TaAsCl (P-3m1)

TaAsCl was modelled from TaAsI (P-6m2; itself made from NbSe2 by substitution) by replacing I by Cl, then rearranging the As and Cl atoms into a pattern of space group P-3m1.

Method
The geometry is from PBE+D3(BJ) (VASP, 450 eV cutoff) under symmetry constraints.

Computing times, on virtual CPUs of a shared server
Method | k-points | One run
PBE+D3(BJ) (VASP) | 11×11×1 | 2.8 min on 1 CPU
One run is the wall time to compute the 12-atom cell from scratch, at fixed geometry with those k-points, plus any analysis of its bands, orbitals and charges, which differs between methods.

The density of states is a broadened average over interpolated bands, and can be 20% or more from the value at the Fermi level itself.

Properties
Method | Formation energy (eV/atom) | Volume per atom (Å³) | Density of states within 0.4 eV of E_F (states/eV per atom)
PBE+D3(BJ) | −0.468 | 18.77 | 0.44

It has no band gap in PBE+D3(BJ), and the states at the Fermi level are mainly Ta d.

Stability
In PBE+D3(BJ) another ordering, of space group P-6m2, lies 71 meV/atom lower.

Structure
The crystal is trigonal, P-3m1 (No. 164), with a = 3.135 Å, c = 26.472 Å. Its sites are As 2d (1/3, 2/3, 0.0394), 2d (1/3, 2/3, 0.1871); Cl 2d (2/3, 1/3, 0.4420), 2d (2/3, 1/3, 0.3063); Ta 2c (0, 0, 0.1109), 2c (0, 0, 0.3732).